HfTi2VSi4 (Pmmm)

HfTi2VSi4 was built from ZrTi2VSi4 (Pmm2; itself made from TiSi by substitution) by replacing Zr by Hf.

Method
Structure relaxed by PBE in the program VASP. Relaxed separately: the machine-learned potential PET-OMat-S.

Computing times, on virtual CPUs of a shared server
Method | k-points | One run
PBE (VASP) | 11×5×9 | 3.9 min on 2 CPUs
PET-OMat-S | n/a | under 1 s on 1 CPU
One run is the wall time to compute the 8-atom cell from scratch, at fixed geometry with those k-points, plus any analysis of its bands, orbitals and charges, which differs between methods.

A machine-learned potential finds that this structure, once disturbed, distorts and gains at least 8 meV per atom. The density of states is a broadened average over interpolated bands, and can be 20% or more from the value at the Fermi level itself.

Structure
The crystal is orthorhombic (Pmmm). Its primitive cell in POSCAR format:
HfTi2VSi4
1.0
3.6147 0 0
0 7.5828 0
0 0 4.3666
Si Ti V Hf
4 2 1 1
Direct
0 0.7606 0.5508
0 0.2394 0.5508
0.5 0.2363 0.0508
0.5 0.7637 0.0508
0.5 0.5 0.5508
0 0 0.0508
0.5 0 0.5508
0 0.5 0.0508

Properties
Formation energy (eV/atom): PBE gives −0.422, PET-OMat-S gives −0.423
Volume per atom (Å³): PBE gives 14.96, PET-OMat-S gives 15.02
Bulk modulus (GPa): PET-OMat-S gives 133
Density of states at E_F (states/eV per atom): PBE gives 0.61

It has no band gap in PBE, and the states at the Fermi level are mainly Ti d and V d.

Stability
At 0 K, PET-OMat-S finds it unstable, with imaginary vibration at the zone centre (down to 39i cm⁻¹).